Relaxed structures: Hf4VC5

One point defect at a time was put into Hf4VC5: Hf vacancy (site 1 of 2); V-on-Hf antisite (site 2 of 2). The perfect cell has 30 atoms. Its lattice was held, and the atoms relaxed.

A neutral Hf vacancy (site 1 of 2) in Hf4VC5 (R-3m), 30-atom cell, relaxed in r2SCAN:
29
Lattice="-4.8341 -2.791 0 -4.8341 2.791 0 1.6114 -0.9303 -13.0705" pbc="T T T"
V -4.786 -0.958 -13.068
V -1.611 -0.873 -13.042
V -3.272 1.831 -13.042
C -3.218 0.003 -11.965
C 0 -0.006 -11.965
C -6.451 0.003 -11.908
Hf -3.189 -1.88 -10.518
Hf -6.445 -1.82 -10.517
Hf -4.869 0.909 -10.517
C -4.753 -0.977 -9.314
C -1.612 -0.836 -9.309
C -3.304 1.814 -9.309
Hf -3.222 0.001 -7.879
Hf 0 -0.001 -7.879
C -3.311 -1.81 -6.482
C -1.611 0.829 -6.485
C -4.747 0.981 -6.485
Hf -1.612 -0.955 -5.229
Hf -8.036 -0.917 -5.229
Hf -4.855 -0.918 -5.23
C -6.446 0 -3.852
C -3.222 0 -3.808
C 0.001 0 -3.808
Hf -3.234 -1.854 -2.478
Hf -4.821 0.937 -2.509
Hf -1.61 0.915 -2.509
C -4.846 -0.923 -1.145
C -1.605 -0.933 -1.144
C -3.217 1.856 -1.144

A neutral Hf vacancy (site 1 of 2) in Hf4VC5 (R-3m), 30-atom cell, relaxed in PBEsol:
29
Lattice="-4.8006 -2.7716 0 -4.8006 2.7716 0 1.6002 -0.9239 -12.9733" pbc="T T T"
V -4.763 -0.946 -12.971
V -1.6 -0.878 -12.953
V -3.24 1.825 -12.953
C -3.197 0.002 -11.866
C 0 -0.004 -11.866
C -6.404 0.002 -11.824
Hf -3.172 -1.864 -10.461
Hf -6.4 -1.814 -10.461
Hf -4.829 0.906 -10.461
C -4.731 -0.964 -9.233
C -1.6 -0.844 -9.229
C -3.27 1.808 -9.229
Hf -3.2 0.001 -7.827
Hf 0 -0.001 -7.827
C -3.276 -1.804 -6.444
C -1.6 0.838 -6.447
C -4.726 0.967 -6.447
Hf -7.984 -0.913 -5.179
Hf -4.819 -0.913 -5.18
Hf -1.601 -0.945 -5.179
C -6.401 0 -3.826
C -3.2 0 -3.787
C 0 0 -3.787
Hf -3.211 -1.842 -2.455
Hf -4.789 0.93 -2.478
Hf -1.6 0.911 -2.478
C -7.997 -0.925 -1.128
C -4.807 -0.92 -1.128
C -1.597 -0.927 -1.128

A neutral V-on-Hf antisite (site 2 of 2) in Hf4VC5 (R-3m), 30-atom cell, relaxed in r2SCAN:
30
Lattice="-4.8341 -2.791 0 -4.8341 2.791 0 1.6114 -0.9303 -13.0705" pbc="T T T"
V -1.551 -0.965 -13.022
V -4.834 -0.865 -13.021
V -3.28 1.828 -13.021
C 0 -0.08 -11.872
C -6.377 0.04 -11.872
C -3.292 0.04 -11.872
Hf -3.224 -1.86 -10.608
V -4.836 0.932 -10.598
Hf -1.612 0.931 -10.608
C -1.576 -0.95 -9.29
C -4.834 -0.889 -9.29
C -3.258 1.84 -9.29
Hf -6.444 0.001 -7.925
Hf -3.224 0.001 -7.925
Hf -0.001 -0.002 -7.925
C -6.446 -1.86 -6.56
C -3.224 -1.861 -6.56
C -4.833 0.93 -6.573
Hf -4.834 -0.931 -5.195
Hf -1.611 -0.93 -5.189
Hf -3.222 1.861 -5.195
C -6.445 0.001 -3.834
C -3.222 0 -3.834
C 0 0 -3.834
Hf -6.445 -1.851 -2.464
Hf -3.231 -1.866 -2.464
Hf -4.825 0.925 -2.465
C -4.834 -0.93 -1.124
C -1.611 -0.93 -1.107
C -3.223 1.86 -1.124

A neutral V-on-Hf antisite (site 2 of 2) in Hf4VC5 (R-3m), 30-atom cell, relaxed in PBEsol:
30
Lattice="-4.8006 -2.7716 0 -4.8006 2.7716 0 1.6002 -0.9239 -12.9733" pbc="T T T"
V -4.8 -0.877 -12.924
V -1.558 -0.948 -12.924
V -3.24 1.824 -12.924
C 0 -0.072 -11.79
C -6.339 0.036 -11.79
C -3.263 0.036 -11.791
Hf -3.201 -1.847 -10.53
V -4.802 0.925 -10.527
Hf -1.601 0.924 -10.53
C -4.801 -0.879 -9.228
C -1.562 -0.946 -9.228
C -3.239 1.826 -9.228
Hf -6.401 0 -7.869
Hf -3.2 0 -7.869
Hf -0.001 0 -7.869
C -6.401 -1.847 -6.512
C -3.201 -1.848 -6.512
C -4.8 0.924 -6.525
Hf -4.8 -0.924 -5.155
Hf -1.6 -0.924 -5.152
Hf -3.201 1.847 -5.155
C -6.401 0 -3.802
C -3.2 0 -3.802
C 0 0 -3.802
Hf -3.205 -1.851 -2.443
Hf -6.4 -1.842 -2.443
Hf -4.795 0.921 -2.444
C -4.801 -0.923 -1.102
C -1.6 -0.924 -1.093
C -3.201 1.847 -1.102
